Relaxed structures: V6Ni16Si7

One point defect at a time was put into V6Ni16Si7: Si vacancy (site 2 of 2); Ni-on-Si antisite (site 2 of 2). The perfect cell has 29 atoms. Its lattice was held, and the atoms relaxed.

V6Ni16Si7 (Fm-3m), spin-polarized, relaxed in PBE (VASP):
{"group": "Fm-3m", "cell": {"a": 11.063}, "sites": [["Ni", "32f", 0.1172, 0.1172, 0.3828], ["Ni", "32f", 0.166, 0.166, 0.166], ["Si", "4b", 0, 0, 0.5], ["Si", "24d", 0, 0.25, 0.25], ["V", "24e", 0, 0, 0.1885]]}

A neutral Si vacancy (site 2 of 2) in V6Ni16Si7 (Fm-3m), 29-atom cell, spin-polarized, relaxed in PBE (VASP):
{"group": "Fm-3m", "cell": {"a": 11.063}, "sites": [["Ni", "32f", 0.1126, 0.1126, 0.3874], ["Ni", "32f", 0.1664, 0.1664, 0.1664], ["Si", "24d", 0, 0.25, 0.25], ["V", "24e", 0, 0, 0.1978]]}

A neutral Ni-on-Si antisite (site 2 of 2) in V6Ni16Si7 (Fm-3m), 29-atom cell, spin-polarized, relaxed in PBE (VASP):
{"group": "Fm-3m", "cell": {"a": 11.063}, "sites": [["Ni", "4b", 0, 0, 0.5], ["Ni", "32f", 0.1181, 0.1181, 0.3819], ["Ni", "32f", 0.1655, 0.1655, 0.1655], ["Si", "24d", 0, 0.25, 0.25], ["V", "24e", 0, 0, 0.1928]]}
